Relaxed structures: TaMoN

In TaMoN, one N atom in 12 was replaced by B or C. All runs used one cell of 36 atoms, in which the atoms and the lattice relaxed.

TaMoN (Cm), relaxed in PBEsol:
{"group": "Cm", "cell": {"a": 5.098, "b": 2.935, "c": 5.281, "beta": 108.87}, "sites": [["Mo", "2a", 0.2543, 0.5, 0.2589], ["N", "2a", 0.0018, 0, 0.0052], ["Ta", "2a", 0.2439, 0, 0.7359]]}

B substituting for N in TaMoN (Cm), 1 in 12, relaxed in PBEsol:
36
Lattice="-4.4437 -4.2863 4.9552 4.4437 -4.2863 4.9552 -4.4437 5.9928 4.9481" pbc="T T T"
B 0 -0.001 0.11
Ta -1.478 -2.576 3.649
Ta 1.478 -2.576 3.649
Ta -2.96 0 3.642
Ta 0 -0.005 3.613
N -1.452 -4.292 4.973
N 1.452 -4.292 4.973
N -2.945 -1.692 4.967
N 0 -1.697 4.971
N -4.444 0.858 4.976
N -1.473 0.853 4.969
N -2.942 3.402 4.978
Mo -2.897 -3.384 6.195
Mo 0 -3.416 6.233
Mo 2.897 -3.384 6.195
Mo -4.444 -0.855 6.215
Mo -1.465 -0.845 6.233
Mo 1.465 -0.845 6.233
Mo -2.958 1.697 6.233
Mo -4.444 4.203 6.199
Ta 0 -6.84 8.648
Ta -1.484 -4.286 8.597
Ta -5.916 -1.733 8.598
Ta -2.971 -1.733 8.598
Ta 0 -1.724 8.604
Ta -7.387 0.83 8.648
Ta -4.444 0.843 8.586
Ta -1.5 0.83 8.648
N -1.499 -5.979 9.922
N -2.971 -3.433 9.924
N -4.444 -0.876 9.932
N -1.501 -0.884 9.933
Mo -4.444 -2.567 11.193
Mo -1.486 -2.589 11.189
Mo -5.92 -0.003 11.185
Mo -2.968 -0.003 11.185

C substituting for N in TaMoN (Cm), 1 in 12, relaxed in PBEsol:
36
Lattice="-4.4242 -4.2661 4.9722 4.4242 -4.2661 4.9722 -4.4242 5.9691 4.9692" pbc="T T T"
C 0 0 0.056
Ta 0 -0.007 3.636
Ta -1.474 -2.562 3.659
Ta 1.474 -2.562 3.659
Ta -2.946 -0.001 3.657
N -1.46 -4.27 4.994
N 1.46 -4.27 4.994
N -2.94 -1.693 4.991
N 0 -1.696 4.994
N -4.424 0.853 4.997
N -1.467 0.852 4.993
N -2.938 3.399 4.998
Mo -2.936 -3.401 6.225
Mo 2.936 -3.401 6.225
Mo -4.424 4.249 6.228
Mo 0 -3.408 6.255
Mo -4.424 -0.85 6.253
Mo -1.468 -0.846 6.257
Mo 1.468 -0.846 6.257
Mo -2.946 1.7 6.259
Ta -1.478 -4.268 8.629
Ta -5.896 -1.717 8.631
Ta -2.953 -1.717 8.631
Ta 0 -1.714 8.631
Ta -4.424 0.849 8.626
Ta 0 -6.827 8.664
Ta -7.373 0.844 8.665
Ta -1.476 0.844 8.665
N -1.485 -5.96 9.963
N -2.957 -3.414 9.965
N -4.424 -0.863 9.972
N -1.486 -0.867 9.97
Mo -4.424 -2.556 11.239
Mo -1.478 -2.566 11.231
Mo -5.898 0 11.231
Mo -2.95 0 11.231
